Orthorhombic KLiTa2O6 from first principles

The starting structure is that of KNbO3 (P4mm), with half of the K replaced by Li and Nb replaced by Ta in one ordered arrangement.

Method
VASP relaxed the cell in PBE, with PBE PAW potentials (Li_sv, O, K_sv, Ta_pv), a 520 eV cutoff, Gaussian smearing of 0.02 eV. That geometry also served for the hybrid PBE0@PBE (GPAW). A copy was also relaxed with the machine-learned potential MACE-MPA-0.

A static permittivity above about 25 can be sensitive to the pseudopotential for Ta. Programs then differ by 10 to 40%, and two that agree can share an error.

Structure
Orthorhombic, Pmm2 (No. 25), with a = 4.003 Å, b = 8.002 Å, c = 4.041 Å
Li 1c (1/2, 0, 0.210)
O 1a (0, 0, 0.075), 2h (1/2, 0.238, 0.060), 2g (0, 0.254, 0.554), 1b (0, 1/2, 0.051)
K 1d (1/2, 1/2, 0.532)
Ta 2g (0, 0.249, 0.018)

Li has 4 O at 2.00 to 2.07 Å; Ta has 6 O at 1.88 to 2.16 Å.

Properties
Property | Method and value
Band gap (eV) | PBE gives 2.17, PBE0@PBE gives 4.66
Formation energy (eV/atom) | PBE gives −2.672, MACE-MPA-0 gives −2.814
Volume per atom (Å³) | PBE gives 12.95, MACE-MPA-0 gives 13.00
Mean static permittivity | PBE gives 50.5
Bulk modulus (GPa) | PBE gives 150, MACE-MPA-0 gives 139
Harmonic-mean electron mass (m_e) | PBE gives 0.481

In PBE the gap is indirect; the valence edge is mainly O p; the conduction edge is mainly Ta d.

Stability
At 0 K, PBE finds no imaginary vibration at the zone centre.

Computing times, on virtual CPUs of a shared server
Method | k-points | One run
PBE (VASP) | 7×3×7 | not given
LAK (VASP) | 7×3×7 | not given
PBE0@PBE (GPAW) | 4×2×4 | 4.4 min on 4 CPUs
MACE-MPA-0 | n/a | under 1 s on 1 CPU
One run is the wall time to compute the 10-atom cell from scratch, at fixed geometry with those k-points, plus any analysis of its bands, orbitals and charges, which differs between methods.